Relaxed structures: CoPt

Films of CoPt with (110) faces were cut to different thicknesses. Each has the bulk's composition, and bare surfaces. The in-plane lattice was held at the bulk's, and all atoms relaxed.

The (110) surface of CoPt (P4/mmm), 3.8 Å film, spin-polarized, relaxed in PBEsol (Quantum ESPRESSO):
4
Lattice="3.6571 0 0 0 3.7587 0 0 0 14.8789" pbc="T T F"
Pt 1.829 0 6.505
Co 0 1.879 6.671
Co 0 0 8.208
Pt 1.829 1.879 8.374

The (110) surface of CoPt (P4/mmm), 5.6 Å film, spin-polarized, relaxed in PBEsol (Quantum ESPRESSO):
6
Lattice="3.6571 0 0 0 3.7587 0 0 0 16.7578" pbc="T T F"
Pt 1.829 0 6.513
Co 0 1.879 6.577
Co 0 0 8.379
Pt 1.829 1.879 8.379
Pt 1.829 0 10.245
Co 0 1.879 10.181

The (110) surface of CoPt (P4/mmm), 7.5 Å film, spin-polarized, relaxed in PBEsol (Quantum ESPRESSO):
8
Lattice="3.6571 0 0 0 3.7587 0 0 0 18.6367" pbc="T T F"
Pt 1.829 0 6.512
Co 0 1.879 6.605
Co 0 0 8.285
Pt 1.829 1.879 8.385
Pt 1.829 0 10.252
Co 0 1.879 10.352
Co 0 0 12.032
Pt 1.829 1.879 12.125

The (110) surface of CoPt (P4/mmm), 9.4 Å film, spin-polarized, relaxed in PBEsol (Quantum ESPRESSO):
10
Lattice="3.6571 0 0 0 3.7587 0 0 0 20.5156" pbc="T T F"
Pt 1.829 0 6.514
Co 0 1.879 6.595
Co 0 0 8.319
Pt 1.829 1.879 8.386
Pt 1.829 0 10.258
Co 0 1.879 10.258
Pt 1.829 1.879 12.13
Co 0 0 12.196
Co 0 1.879 13.921
Pt 1.829 0 14.002
